Relaxed structures: Sc2AlN3

The outermost plane of Sc on both faces of a (10-10) film of Sc2AlN3 was replaced by Ga, Y or Lu. The film has 18 atoms in its cell. They relaxed, at the in-plane lattice that an earlier step gave it.

A (10-10) film of Sc2AlN3, about 8 Å thick ({211} on the underlying cubic axes), relaxed in PBE (VASP):
18
Lattice="3.101 0 0 0 7.5392 0 0 0 20.1713" pbc="T T F"
N 0 3.011 6.691
Sc 0 6.084 6.705
N 1.551 7.314 7.212
Al 1.551 3.653 7.566
Sc 0 1.373 7.932
N 0 4.993 8.412
N 1.551 2.616 9.176
Sc 1.551 6.259 9.338
N 0 0 10.086
Al 0 3.77 10.086
Sc 1.551 1.281 10.834
N 1.551 4.923 10.995
N 0 2.547 11.759
Sc 0 6.166 12.239
Al 1.551 3.886 12.606
N 1.551 0.226 12.959
Sc 0 1.455 13.466
N 0 4.528 13.48

A (10-10) film of Sc2AlN3, about 8 Å thick ({211} on the underlying cubic axes), with Ga for the outermost Sc, relaxed in PBE (VASP):
18
Lattice="3.101 0 0 0 7.5392 0 0 0 19.7891" pbc="T T F"
N 0 2.989 6.532
Ga 0 6.351 6.754
N 1.551 7.418 7.034
Al 1.551 3.728 7.315
Sc 0 1.435 7.72
N 0 5.025 8.149
N 1.551 2.674 9
Sc 1.551 6.245 9.186
N 0 0 9.895
Al 0 3.77 9.895
Sc 1.551 1.294 10.603
N 1.551 4.865 10.789
N 0 2.515 11.64
Sc 0 6.104 12.069
Al 1.551 3.812 12.474
N 1.551 0.121 12.755
Ga 0 1.188 13.035
N 0 4.55 13.257

A (10-10) film of Sc2AlN3, about 8 Å thick ({211} on the underlying cubic axes), with Y for the outermost Sc, relaxed in PBE (VASP):
18
Lattice="3.101 0 0 0 7.5392 0 0 0 19.7891" pbc="T T F"
Y 0 6.012 6.318
N 0 3.043 6.484
N 1.551 7.362 7.012
Al 1.551 3.642 7.405
Sc 0 1.365 7.75
N 0 4.983 8.247
N 1.551 2.597 8.985
Sc 1.551 6.264 9.127
N 0 0 9.895
Al 0 3.77 9.895
Sc 1.551 1.275 10.662
N 1.551 4.942 10.804
N 0 2.556 11.542
Sc 0 6.174 12.04
Al 1.551 3.898 12.384
N 1.551 0.177 12.777
N 0 4.496 13.305
Y 0 1.527 13.471

A (10-10) film of Sc2AlN3, about 8 Å thick ({211} on the underlying cubic axes), with Lu for the outermost Sc, relaxed in PBE (VASP):
18
Lattice="3.101 0 0 0 7.5392 0 0 0 19.7891" pbc="T T F"
Lu 0 6.024 6.392
N 0 3.039 6.485
N 1.551 7.335 7.011
Al 1.551 3.647 7.397
Sc 0 1.367 7.735
N 0 4.987 8.244
N 1.551 2.601 8.979
Sc 1.551 6.262 9.141
N 0 0 9.895
Al 0 3.77 9.895
Sc 1.551 1.277 10.648
N 1.551 4.939 10.81
N 0 2.552 11.545
Sc 0 6.172 12.054
Al 1.551 3.892 12.393
N 1.551 0.204 12.778
N 0 4.5 13.304
Lu 0 1.515 13.398
